Relaxed structures: CaY3In8

In CaY3In8, a fraction x of the Y atoms was replaced by La. Every composition used one cell of 12 atoms with 3 of these sites, and the atoms and the lattice relaxed.

CaLaY2In8 (R3m), relaxed in PBEsol (VASP):
{"group": "R3m", "cell": {"a": 5.992, "c": 29.246}, "sites": [["Ca", "3a", 0, 0, 0.9992], ["In", "3a", 0, 0, 0.312], ["In", "3a", 0, 0, 0.8126], ["In", "9b", 0.0006, 0.5003, 0.0622], ["In", "9b", 0.1669, 0.3338, 0.8957], ["La", "3a", 0, 0, 0.1244], ["Y", "3a", 0, 0, 0.5003], ["Y", "3a", 0, 0, 0.6245]]}

CaLa2YIn8 (R3m), relaxed in PBEsol (VASP):
{"group": "R3m", "cell": {"a": 6.029, "c": 29.488}, "sites": [["Ca", "3a", 0, 0, 0.9997], ["In", "3a", 0, 0, 0.3121], ["In", "3a", 0, 0, 0.8124], ["In", "9b", 0.0014, 0.5007, 0.0634], ["In", "9b", 0.1673, 0.3346, 0.8945], ["La", "3a", 0, 0, 0.1238], ["La", "3a", 0, 0, 0.6257], ["Y", "3a", 0, 0, 0.4994]]}

CaLa3In8 (R3m), relaxed in PBEsol (VASP):
{"group": "R3m", "cell": {"a": 6.062, "c": 29.693}, "sites": [["Ca", "3a", 0, 0, 0.9998], ["In", "3a", 0, 0, 0.3124], ["In", "3a", 0, 0, 0.8122], ["In", "9b", 0.0006, 0.5003, 0.0625], ["In", "9b", 0.1671, 0.3341, 0.8954], ["La", "3a", 0, 0, 0.1238], ["La", "3a", 0, 0, 0.4992], ["La", "3a", 0, 0, 0.6257]]}
